Orthorhombic LaCuO3 from first principles

The starting structure is a calculated one from the Alexandria database (agm002171222).

We optimised the atoms and lattice with plane-wave HSE06 in our DFT code, keeping the symmetry. For comparison we relaxed it with r2SCAN (our DFT code) and the machine-learned potential SevenNet-0.

Computing times, on virtual CPUs of a shared Intel Xeon server
Method | k-points | One run
HSE06 (our DFT code) | 6×2×4 | 4.4 min on 4 CPUs
r2SCAN (our DFT code) | 6×2×4 | 2.9 min on 2 CPUs
r2SCAN+D3(BJ) (our DFT code) | 6×2×4 | 2.1 min on 2 CPUs
sX-LDA (VASP) | 3×1×2 | not given
SevenNet-0 | n/a | 1.1 s on 1 CPU
One run is the wall time to compute the 20-atom cell from scratch, at fixed geometry with those k-points, plus any analysis of its bands, orbitals and charges, which differs between methods.

The crystal is orthorhombic (Pbcm). Its primitive cell in extended XYZ format, in Å:
20
Lattice="4.0295 0 0 0 12.6941 0 0 0 5.4079" pbc="T T T"
O 1.568 9.521 2.704
O 2.461 3.174 2.704
O 2.461 3.174 0
O 1.568 9.521 0
O 0.999 1.068 0.099
O 3.03 11.626 5.309
O 3.03 11.626 2.803
O 0.999 1.068 2.605
O 0.999 5.279 5.309
O 3.03 7.416 0.099
O 3.03 7.416 2.605
O 0.999 5.279 2.803
Cu 1.612 4.147 4.056
Cu 2.417 8.547 1.352
Cu 1.612 2.2 1.352
Cu 2.417 10.494 4.056
La 0.972 7.438 4.056
La 3.057 5.256 1.352
La 0.972 11.603 1.352
La 3.057 1.091 4.056

La has 8 O at 2.45 to 2.55 Å; Cu has 4 O at 1.80 to 1.87 Å.

Property | Method and value
Band gap (eV) | HSE06 gives 2.43, r2SCAN gives 1.20
Formation energy (eV/atom) | HSE06 gives −2.042, r2SCAN gives −2.245, SevenNet-0 gives −2.064
Volume per atom (Å³) | HSE06 gives 13.83, r2SCAN gives 13.90, SevenNet-0 gives 14.14
Bulk modulus (GPa) | SevenNet-0 gives 109
Harmonic-mean electron mass (m_e) | r2SCAN gives 2.302
Shear modulus (GPa) | SevenNet-0 gives 42

In HSE06 the gap is indirect.

At 0 K, PBEsol in our DFT code finds no imaginary vibration at the zone centre.